W2SeS2Te (P1)

This crystal was built from W2S3Te (Cm; itself made from WS2 by substitution) by replacing 33.3% of the S by Se in an ordered pattern.

r2SCAN+D3(BJ): meta-GGA DFT (our DFT code), gave the structure
HSE06+D3(BJ): hybrid DFT (our DFT code), relaxed for itself

Computing times, on virtual CPUs of a shared AMD EPYC server
Method | k-points | One run
r2SCAN+D3(BJ) (our DFT code) | 5×5×4 | 3.6 min on 1 CPU
MN12-L (VASP) | 5×5×4 | not given
HISS (our DFT code) | 3×3×2 | 2.1 min on 1 CPU
HSE06+D3(BJ) (our DFT code) | 3×3×3 | 90 s on 2 CPUs
One run is the wall time to compute the 12-atom cell from scratch, at fixed geometry with those k-points, plus any analysis of its bands, orbitals and charges, which differs between methods. Semilocal runs correct the energies, forces and stresses of HSE06+D3(BJ) (our DFT code) for a coarse k-mesh, and a single run's time leaves them out.

Spin-orbit coupling is left out of the properties listed below, though the crystal holds Te and W. The formation energy's elemental references include the S8 molecule. HSE06+D3(BJ) (our DFT code): In tests on layered crystals, this functional made a layer's own lattice about 1% too small, and put the layers about 3% too close. The HSE06+D3(BJ) k-mesh is coarse, which can put its gap about 0.05 eV off.

data_W2SeS2Te
_symmetry_space_group_name_H-M 'P1'
_symmetry_Int_Tables_number 1
_cell_length_a 6.563
_cell_length_b 6.566
_cell_length_c 6.893
_cell_angle_alpha 75.59
_cell_angle_beta 89.29
_cell_angle_gamma 60.13
loop_
_atom_site_label
_atom_site_fract_x
_atom_site_fract_y
_atom_site_fract_z
S1 0.7931 0.9159 0.7524
S2 0.2946 0.4135 0.7589
S3 0.867 0.7601 0.2181
Se1 0.3719 0.2503 0.2435
Se2 0.7945 0.4226 0.7403
S4 0.2973 0.9143 0.7641
Te1 0.3757 0.7403 0.2774
Te2 0.8767 0.2403 0.2718
W1 0 0.5115 0.9881
W2 0.5035 0.0039 0.9882
W3 0.4926 0.5044 0.9867
W4 0.9957 0.9975 0.9859

Method | Band gap (eV) | Formation energy (eV/atom) | Volume per atom (Å³) | Bulk modulus (GPa)
r2SCAN+D3(BJ) | 0.95 | −0.646 | 20.60 | n/a
HSE06+D3(BJ) | 1.12 | −0.671 | 19.00 | 72

In r2SCAN+D3(BJ) the gap is indirect; the valence edge is mainly W d and S p; the conduction edge is mainly W d. The machine-learned potential SevenNet-0+D3(BJ) disagrees on the bulk modulus, giving 50 GPa. rVV10 in our DFT code disagrees on the bulk modulus, giving 51 GPa.

At 0 K, r2SCAN+D3(BJ) finds no imaginary vibration at the zone centre. Its r2SCAN+D3(BJ) energy of mixing from W2S3Te and W2Se3Te in the Cm structure is +5 meV/atom.